Relaxed structures: Pb8C7Ge

Hydrostatic pressure was applied to Pb8C7Ge. The atoms and the lattice relaxed at each pressure.

Pb8C7Ge (P3m1), unstable to distortion according to a learned potential, relaxed in rev-vdW-DF2 (Quantum ESPRESSO):
{"group": "P3m1", "cell": {"a": 3.761, "c": 26.487}, "sites": [["C", "1a", 0, 0, 0.0759], ["C", "1a", 0, 0, 0.6112], ["C", "1a", 0, 0, 0.8436], ["C", "1c", "2/3", "1/3", 0.1924], ["C", "1c", "2/3", "1/3", 0.4935], ["C", "1c", "2/3", "1/3", 0.7274], ["C", "1c", "2/3", "1/3", 0.9598], ["Ge", "1a", 0, 0, 0.3328], ["Pb", "1a", 0, 0, 0.2224], ["Pb", "1a", 0, 0, 0.5236], ["Pb", "1a", 0, 0, 0.7563], ["Pb", "1a", 0, 0, 0.9885], ["Pb", "1c", "2/3", "1/3", 0.1047], ["Pb", "1c", "2/3", "1/3", 0.4053], ["Pb", "1c", "2/3", "1/3", 0.6402], ["Pb", "1c", "2/3", "1/3", 0.8724]]}

Pb8C7Ge (P3m1), at 2 GPa, relaxed in rev-vdW-DF2 (Quantum ESPRESSO):
{"group": "P3m1", "cell": {"a": 3.752, "c": 25.944}, "sites": [["C", "1a", 0, 0, 0.0786], ["C", "1a", 0, 0, 0.6087], ["C", "1a", 0, 0, 0.8437], ["C", "1c", "2/3", "1/3", 0.1964], ["C", "1c", "2/3", "1/3", 0.49], ["C", "1c", "2/3", "1/3", 0.7262], ["C", "1c", "2/3", "1/3", 0.9612], ["Ge", "1a", 0, 0, 0.3354], ["Pb", "1a", 0, 0, 0.2258], ["Pb", "1a", 0, 0, 0.5201], ["Pb", "1a", 0, 0, 0.7552], ["Pb", "1a", 0, 0, 0.9898], ["Pb", "1c", "2/3", "1/3", 0.1071], ["Pb", "1c", "2/3", "1/3", 0.4014], ["Pb", "1c", "2/3", "1/3", 0.6378], ["Pb", "1c", "2/3", "1/3", 0.8725]]}

Pb8C7Ge (P3m1), at 4 GPa, relaxed in rev-vdW-DF2 (Quantum ESPRESSO):
{"group": "P3m1", "cell": {"a": 3.722, "c": 25.771}, "sites": [["C", "1a", 0, 0, 0.0788], ["C", "1a", 0, 0, 0.6085], ["C", "1a", 0, 0, 0.8437], ["C", "1c", "2/3", "1/3", 0.1966], ["C", "1c", "2/3", "1/3", 0.4897], ["C", "1c", "2/3", "1/3", 0.7261], ["C", "1c", "2/3", "1/3", 0.9613], ["Ge", "1a", 0, 0, 0.3348], ["Pb", "1a", 0, 0, 0.2262], ["Pb", "1a", 0, 0, 0.52], ["Pb", "1a", 0, 0, 0.7552], ["Pb", "1a", 0, 0, 0.99], ["Pb", "1c", "2/3", "1/3", 0.1074], ["Pb", "1c", "2/3", "1/3", 0.4011], ["Pb", "1c", "2/3", "1/3", 0.6378], ["Pb", "1c", "2/3", "1/3", 0.8727]]}

Pb8C7Ge (P3m1), at 6 GPa, relaxed in rev-vdW-DF2 (Quantum ESPRESSO):
{"group": "P3m1", "cell": {"a": 3.675, "c": 25.887}, "sites": [["C", "1a", 0, 0, 0.077], ["C", "1a", 0, 0, 0.61], ["C", "1a", 0, 0, 0.8436], ["C", "1c", "2/3", "1/3", 0.194], ["C", "1c", "2/3", "1/3", 0.4919], ["C", "1c", "2/3", "1/3", 0.7268], ["C", "1c", "2/3", "1/3", 0.9603], ["Ge", "1a", 0, 0, 0.3318], ["Pb", "1a", 0, 0, 0.2244], ["Pb", "1a", 0, 0, 0.5223], ["Pb", "1a", 0, 0, 0.7562], ["Pb", "1a", 0, 0, 0.9895], ["Pb", "1c", "2/3", "1/3", 0.1062], ["Pb", "1c", "2/3", "1/3", 0.4035], ["Pb", "1c", "2/3", "1/3", 0.6395], ["Pb", "1c", "2/3", "1/3", 0.8729]]}
